Relaxed structures: ZnS

Biaxial strain was applied to ZnS in the (11-20) plane. Positive strain is tensile. The atoms and the rest of the lattice relaxed, so that the only stress is the imposed one.

ZnS (P63mc), -1.2% biaxial strain in the (11-20) plane, relaxed in PBE (VASP):
{"group": "Cmc2_1", "cell": {"a": 3.885, "b": 6.582, "c": 6.232}, "sites": [["S", "4a", 0, 0.3303, 0.6243], ["Zn", "4a", 0, 0.3334, 0.0007]]}

ZnS (P63mc), -2.4% biaxial strain in the (11-20) plane, relaxed in PBE (VASP):
{"group": "Cmc2_1", "cell": {"a": 3.927, "b": 6.502, "c": 6.156}, "sites": [["S", "4a", 0, 0.3267, 0.6232], ["Zn", "4a", 0, 0.3338, 0.0018]]}

ZnS (P63mc), -3.6% biaxial strain in the (11-20) plane, relaxed in PBE (VASP):
{"group": "Cmc2_1", "cell": {"a": 3.973, "b": 6.422, "c": 6.08}, "sites": [["S", "4a", 0, 0.3218, 0.622], ["Zn", "4a", 0, 0.3351, 0.003]]}

ZnS (P63mc), -3.6% biaxial strain in the (11-20) plane, other dimensions held, relaxed in PBE (VASP):
{"group": "Cmc2_1", "cell": {"a": 3.846, "b": 6.422, "c": 6.08}, "sites": [["S", "4a", 0, 0.3272, 0.6235], ["Zn", "4a", 0, 0.3341, 0.0015]]}
